Relaxed structures: Ga4Al2AsSb5

In Ga4Al2AsSb5, one Ga atom in 12 (next to 4 Sb) was replaced by In or Sn. All runs used one cell of 36 atoms, in which the atoms and the lattice relaxed.

Ga4Al2AsSb5 (P1), relaxed in r2SCAN (our DFT code):
36
Lattice="4.0672 -3.0357 8.1374 -2.7128 6.0625 8.1348 -6.7843 -9.1015 0.005" pbc="T T T"
Ga -0.695 -2.087 2.116
Sb -5.444 -9.608 2.752
Al -3.285 -4.952 3.435
As -1.358 -3.517 4.07
As -1.356 2.55 4.068
Al -6.213 -7.986 4.709
Sb -4.056 -6.575 5.392
Sb -4.054 -0.508 5.389
Ga -2.023 -8.156 6.027
Ga -2.021 -2.089 6.024
Ga -2.02 3.977 6.022
Sb -0.004 -6.587 6.745
Sb -6.785 -3.556 6.745
Sb -0.002 -0.521 6.743
Ga -4.734 -5.095 7.462
Ga 2.049 -2.061 7.459
Ga -4.732 0.971 7.459
Sb -2.717 -9.62 8.142
Sb -2.715 -3.554 8.139
Sb -2.714 2.513 8.136
Ga -0.697 -5.096 8.817
Ga -7.479 -2.064 8.817
Ga -0.696 0.971 8.815
Sb -5.428 -6.59 9.534
Sb 1.355 -3.555 9.531
Sb -5.427 -0.524 9.531
Ga -3.41 -8.158 10.256
Ga -3.409 -2.091 10.253
Sb -1.376 -6.577 10.887
Sb -1.374 -0.51 10.885
Al -6 -4.956 11.572
Al 0.783 -1.921 11.57
As -4.072 -3.521 12.208
Al -2.145 -4.956 12.844
Al -2.143 1.111 12.842
Sb 0.014 2.523 13.524

Ga4Al2AsSb5 (P1), relaxed in PBEsol (our DFT code):
36
Lattice="4.0551 -3.0269 8.1092 -2.7025 6.0431 8.1048 -6.7641 -9.0748 0.0049" pbc="T T T"
Ga -0.693 -2.081 2.107
Sb -5.43 -9.581 2.742
Al -3.275 -4.936 3.422
As -1.353 -3.501 4.056
As -1.351 2.548 4.053
Al -6.194 -7.962 4.693
Sb -4.041 -6.557 5.373
Sb -4.039 -0.509 5.369
Ga -2.016 -8.131 6.008
Ga -2.014 -2.083 6.005
Ga -2.011 3.965 6.002
Sb -0.002 -6.57 6.722
Sb -6.762 -3.548 6.721
Sb 0 -0.522 6.719
Ga -4.718 -5.083 7.435
Ga 2.044 -2.056 7.434
Ga -4.716 0.965 7.432
Sb -2.708 -9.592 8.113
Sb -2.706 -3.544 8.11
Sb -2.704 2.504 8.107
Ga -0.695 -5.083 8.786
Ga -7.455 -2.061 8.785
Ga -0.693 0.965 8.783
Sb -5.413 -6.574 9.499
Sb 1.349 -3.547 9.497
Sb -5.41 -0.526 9.496
Ga -3.4 -8.134 10.218
Ga -3.398 -2.086 10.215
Sb -1.373 -6.56 10.848
Sb -1.371 -0.511 10.845
Al -5.979 -4.942 11.53
Al 0.783 -1.915 11.528
As -4.058 -3.506 12.164
Al -2.137 -4.941 12.799
Al -2.135 1.108 12.796
Sb 0.019 2.512 13.475

Ga4Al2AsSb5 (P1), relaxed in LDA (CP2K):
36
Lattice="4.0205 -3.0007 8.04 -2.6804 5.9909 8.0361 -6.7068 -8.9961 0.0052" pbc="T T T"
Ga -0.686 -2.061 2.088
Sb -5.382 -9.497 2.719
Al -3.252 -4.898 3.391
As -1.342 -3.476 4.022
As -1.34 2.52 4.019
Al -6.137 -7.898 4.655
Sb -4.009 -6.5 5.327
Sb -4.007 -0.504 5.324
Ga -2 -8.059 5.959
Ga -1.998 -2.063 5.956
Ga -1.996 3.933 5.953
Sb -0.003 -6.511 6.665
Sb -6.706 -3.515 6.664
Sb -0.001 -0.515 6.662
Ga -4.68 -5.036 7.372
Ga 2.025 -2.036 7.37
Ga -4.678 0.959 7.369
Sb -2.686 -9.509 8.044
Sb -2.684 -3.513 8.041
Sb -2.682 2.483 8.038
Ga -0.689 -5.036 8.711
Ga -7.392 -2.04 8.711
Ga -0.687 0.96 8.708
Sb -5.366 -6.515 9.418
Sb 1.339 -3.515 9.416
Sb -5.364 -0.519 9.415
Ga -3.371 -8.062 10.13
Ga -3.369 -2.066 10.127
Sb -1.36 -6.502 10.756
Sb -1.358 -0.506 10.753
Al -5.934 -4.903 11.43
Al 0.77 -1.903 11.428
As -4.024 -3.481 12.061
Al -2.114 -4.902 12.692
Al -2.112 1.093 12.689
Sb 0.016 2.492 13.36

In substituting for Ga (next to 4 Sb) in Ga4Al2AsSb5 (P1), 1 in 12, relaxed in r2SCAN (our DFT code):
36
Lattice="4.0816 -3.0472 8.1677 -2.7239 6.0837 8.1652 -6.8103 -9.1344 0.0065" pbc="T T T"
Ga -0.701 -2.11 2.155
Sb -5.465 -9.65 2.76
Al -3.295 -4.974 3.455
As -1.357 -3.546 4.106
As -1.358 2.552 4.062
Al -6.238 -8.005 4.702
Sb -4.069 -6.606 5.407
Sb -4.102 -0.504 5.434
Ga -2.003 -8.16 6.039
Ga -2.064 -2.096 6.041
Ga -2.007 3.969 6.032
Sb -0.107 -0.447 6.733
Sb 0.016 -6.598 6.775
Sb -6.815 -3.567 6.771
Ga -4.75 -5.111 7.467
In 2.05 -2.071 7.486
Ga -4.752 0.975 7.513
Sb -2.627 -9.582 8.201
Sb -2.728 -3.574 8.165
Sb -2.742 2.544 8.177
Ga -0.727 -5.141 8.865
Ga -7.477 -2.073 8.864
Ga -0.723 1.005 8.854
Sb -5.442 -6.61 9.537
Sb -5.427 -0.53 9.586
Sb 1.315 -3.64 9.672
Ga -3.422 -8.166 10.307
Ga -3.411 -2.11 10.288
Sb -1.378 -0.526 10.909
Sb -1.387 -6.602 10.956
Al -6.012 -4.975 11.576
Al 0.772 -1.932 11.646
As -4.094 -3.532 12.249
Al -2.168 -4.965 12.9
Al -2.145 1.091 12.874
Sb 0.055 2.462 13.464

In substituting for Ga (next to 4 Sb) in Ga4Al2AsSb5 (P1), 1 in 12, relaxed in PBEsol (our DFT code):
36
Lattice="4.0692 -3.0379 8.1379 -2.7134 6.0638 8.1337 -6.7896 -9.1069 0.0063" pbc="T T T"
Ga -0.701 -2.102 2.145
Sb -5.452 -9.624 2.749
Al -3.284 -4.958 3.441
As -1.351 2.549 4.047
As -1.353 -3.529 4.091
Al -6.216 -7.981 4.684
Sb -4.053 -6.588 5.386
Sb -4.086 -0.505 5.413
Ga -1.996 -8.134 6.019
Ga -2.056 -2.09 6.019
Ga -1.998 3.956 6.012
Sb -6.791 -3.559 6.744
Sb -0.104 -0.448 6.709
Sb 0.02 -6.581 6.751
Ga -4.735 -5.098 7.437
In 2.044 -2.066 7.457
Ga -4.734 0.967 7.486
Sb -2.719 -3.564 8.134
Sb -2.733 2.535 8.146
Sb -2.619 -9.554 8.17
Ga -0.726 -5.129 8.831
Ga -7.453 -2.071 8.83
Ga -0.719 1 8.823
Sb -5.425 -6.592 9.5
Sb 1.308 -3.63 9.635
Sb -5.411 -0.534 9.55
Ga -3.399 -2.105 10.248
Ga -3.413 -8.142 10.267
Sb -1.384 -6.584 10.915
Sb -1.374 -0.526 10.868
Al -5.991 -4.958 11.532
Al 0.772 -1.924 11.604
As -4.08 -3.515 12.203
Al -2.137 1.088 12.827
Al -2.161 -4.949 12.852
Sb 0.06 2.452 13.413

In substituting for Ga (next to 4 Sb) in Ga4Al2AsSb5 (P1), 1 in 12, relaxed in LDA (CP2K):
36
Lattice="4.0344 -3.0116 8.0682 -2.6908 6.0115 8.0645 -6.7321 -9.0282 0.0064" pbc="T T T"
Ga -0.695 -2.082 2.124
Sb -5.404 -9.54 2.726
Al -3.262 -4.92 3.41
As -1.339 2.521 4.013
As -1.342 -3.504 4.056
Al -6.159 -7.916 4.646
Sb -4.02 -6.529 5.34
Sb -4.053 -0.499 5.366
Ga -1.981 -8.062 5.97
Ga -2.04 -2.069 5.97
Ga -1.981 3.923 5.963
Sb 0.018 -6.523 6.693
Sb -6.735 -3.526 6.687
Sb -0.103 -0.442 6.652
Ga -4.696 -5.05 7.374
In 2.027 -2.046 7.393
Ga -4.695 0.961 7.422
Sb -2.598 -9.471 8.101
Sb -2.697 -3.531 8.064
Sb -2.71 2.514 8.077
Ga -0.713 0.994 8.748
Ga -0.72 -5.081 8.755
Ga -7.39 -2.051 8.755
Sb -5.379 -6.533 9.419
Sb -5.365 -0.528 9.469
Sb 1.297 -3.596 9.551
Ga -3.383 -8.069 10.178
Ga -3.37 -2.085 10.158
Sb -1.371 -6.526 10.822
Sb -1.362 -0.52 10.776
Al -5.946 -4.92 11.432
Al 0.759 -1.912 11.502
As -4.046 -3.49 12.099
Al -2.138 -4.91 12.744
Al -2.115 1.074 12.719
Sb 0.057 2.431 13.298

Sn substituting for Ga (next to 4 Sb) in Ga4Al2AsSb5 (P1), 1 in 12, relaxed in r2SCAN (our DFT code):
36
Lattice="4.0702 -3.0409 8.2033 -2.7293 6.1102 8.2218 -6.8346 -9.1772 0.0051" pbc="T T T"
Ga -0.682 -2.137 2.157
Sb -5.494 -9.685 2.771
Al -3.311 -4.999 3.466
As -1.38 -3.555 4.117
As -1.359 2.566 4.102
Al -6.251 -8.031 4.717
Sb -4.098 -6.616 5.438
Sb -4.108 -0.51 5.457
Ga -2.034 -8.191 6.034
Ga -2.084 -2.133 6.07
Ga -1.986 3.971 6.096
Sb -0.017 -6.624 6.805
Sb -6.837 -3.572 6.809
Sb -0.156 -0.414 6.77
Ga -4.777 -5.123 7.514
Sn 2.036 -2.054 7.523
Ga -4.768 0.968 7.549
Sb -2.641 -9.587 8.244
Sb -2.76 -3.57 8.217
Sb -2.759 2.546 8.224
Ga -0.764 -5.154 8.888
Ga -7.486 -2.097 8.921
Ga -0.725 1.03 8.937
Sb -5.475 -6.615 9.601
Sb -5.453 -0.519 9.64
Sb 1.29 -3.648 9.737
Ga -3.436 -2.109 10.348
Ga -3.463 -8.184 10.376
Sb -1.408 -6.609 10.998
Sb -1.396 -0.512 10.982
Al -6.037 -4.973 11.644
Al 0.762 -1.908 11.718
As -4.117 -3.538 12.314
Al -2.191 -4.977 12.958
Al -2.194 1.093 12.956
Sb 0.036 2.473 13.533

Sn substituting for Ga (next to 4 Sb) in Ga4Al2AsSb5 (P1), 1 in 12, relaxed in PBEsol (our DFT code):
36
Lattice="4.057 -3.0311 8.1715 -2.7176 6.0912 8.1888 -6.8151 -9.1525 0.0046" pbc="T T T"
Ga -0.682 -2.13 2.144
Sb -5.482 -9.662 2.76
Al -3.3 -4.984 3.451
As -1.376 -3.538 4.098
As -1.353 2.567 4.089
Al -6.229 -8.008 4.698
Sb -4.083 -6.598 5.417
Sb -4.089 -0.513 5.432
Ga -2.029 -8.167 6.012
Ga -2.075 -2.13 6.047
Ga -1.977 3.961 6.077
Sb -0.156 -0.414 6.744
Sb -0.015 -6.61 6.78
Sb -6.813 -3.564 6.781
Ga -4.762 -5.11 7.484
Sn 2.031 -2.048 7.492
Ga -4.75 0.958 7.517
Sb -2.631 -9.557 8.214
Sb -2.753 -3.561 8.185
Sb -2.749 2.534 8.19
Ga -0.763 -5.142 8.85
Ga -7.462 -2.098 8.886
Ga -0.719 1.025 8.906
Sb -5.46 -6.598 9.563
Sb -5.438 -0.523 9.6
Sb 1.28 -3.639 9.699
Ga -3.455 -8.16 10.336
Ga -3.426 -2.104 10.306
Sb -1.393 -0.513 10.939
Sb -1.405 -6.593 10.954
Al -6.017 -4.957 11.599
Al 0.763 -1.899 11.672
As -4.103 -3.523 12.265
Al -2.183 -4.963 12.906
Al -2.187 1.09 12.906
Sb 0.04 2.461 13.476

Sn substituting for Ga (next to 4 Sb) in Ga4Al2AsSb5 (P1), 1 in 12, relaxed in LDA (CP2K):
36
Lattice="4.0211 -3.0031 8.1006 -2.6941 6.0368 8.1187 -6.757 -9.071 0.0045" pbc="T T T"
Ga -0.674 -2.108 2.121
Sb -5.434 -9.573 2.737
Al -3.278 -4.944 3.418
As -1.367 -3.511 4.061
As -1.342 2.537 4.056
Al -6.171 -7.942 4.662
Sb -4.051 -6.536 5.371
Sb -4.055 -0.508 5.385
Ga -2.015 -8.092 5.962
Ga -2.056 -2.108 5.997
Ga -1.961 3.928 6.027
Sb -0.019 -6.548 6.721
Sb -6.756 -3.531 6.724
Sb -0.145 -0.417 6.689
Ga -4.722 -5.061 7.423
Sn 2.016 -2.029 7.428
Ga -4.71 0.953 7.451
Sb -2.619 -9.475 8.14
Sb -2.73 -3.526 8.115
Sb -2.724 2.511 8.119
Ga -0.756 -5.09 8.773
Ga -7.403 -2.076 8.809
Ga -0.711 1.015 8.827
Sb -5.414 -6.538 9.483
Sb -5.394 -0.516 9.515
Sb 1.273 -3.6 9.607
Ga -3.425 -8.087 10.244
Ga -3.397 -2.081 10.216
Sb -1.381 -0.506 10.846
Sb -1.393 -6.532 10.857
Al -5.972 -4.917 11.499
Al 0.75 -1.886 11.567
As -4.068 -3.496 12.159
Al -2.16 -4.923 12.796
Al -2.165 1.078 12.797
Sb 0.035 2.445 13.368
